Relaxed structures: GdAl2Si2

Films of GdAl2Si2 with (11-20) faces were cut to different thicknesses. Each has the bulk's composition, and bare surfaces. The in-plane lattice was held at the bulk's, and all atoms relaxed.

The (11-20) surface of GdAl2Si2 (P-3m1), 4.2 Å film, spin-polarized, relaxed in PBEsol:
10
Lattice="6.5502 0 0 0 7.2392 0 0 0 15.0868" pbc="T T F"
Si 4.834 1.318 6.324
Si 1.716 5.921 6.324
Al 2.401 1.064 6.701
Al 4.149 6.175 6.701
Gd 0 3.62 6.862
Gd 0 0 8.224
Al 4.149 2.555 8.386
Al 2.401 4.684 8.386
Si 1.716 2.301 8.763
Si 4.834 4.938 8.763

The (11-20) surface of GdAl2Si2 (P-3m1), 6.3 Å film, spin-polarized, relaxed in PBEsol:
15
Lattice="6.5502 0 0 0 7.2392 0 0 0 17.1735" pbc="T T F"
Si 4.862 1.295 6.352
Si 1.689 5.944 6.352
Gd 0 3.62 6.595
Al 2.405 1.081 6.67
Al 4.146 6.159 6.67
Gd 0 0 8.587
Al 4.274 2.306 8.587
Si 1.662 2.458 8.587
Si 4.889 4.781 8.587
Al 2.276 4.933 8.587
Al 2.405 1.081 10.503
Al 4.146 6.159 10.503
Gd 0 3.62 10.579
Si 4.862 1.295 10.822
Si 1.689 5.944 10.822

The (11-20) surface of GdAl2Si2 (P-3m1), 8.3 Å film, spin-polarized, relaxed in PBEsol:
20
Lattice="6.5502 0 0 0 7.2392 0 0 0 19.2603" pbc="T T F"
Si 4.829 1.323 6.343
Si 1.722 5.916 6.343
Al 2.391 1.065 6.669
Gd 0 3.62 6.692
Al 4.159 6.175 6.669
Gd 0 0 8.484
Al 4.225 2.386 8.531
Al 2.325 4.853 8.531
Si 1.664 2.436 8.643
Si 4.886 4.803 8.643
Si 4.886 1.184 10.617
Si 1.664 6.056 10.617
Al 2.325 1.234 10.73
Al 4.225 6.005 10.73
Gd 0 3.62 10.776
Gd 0 0 12.568
Al 4.159 2.555 12.591
Al 2.391 4.684 12.591
Si 1.722 2.296 12.918
Si 4.829 4.943 12.918
